Relaxed structures: CuAlSe2

In CuAlSe2, every Se atom was replaced by S or Te. Each began in the structure of CuAlSe2, and the atoms and the lattice relaxed within its symmetry.

CuAlS2 (I-42d), held on the lattice of CuAlSe2, relaxed in PBEsol (VASP):
{"group": "I-42d", "cell": {"a": 5.562, "c": 11.036}, "sites": [["Al", "4b", 0, 0, 0.5], ["Cu", "4a", 0, 0, 0], ["S", "8d", 0.2395, 0.25, 0.625]]}
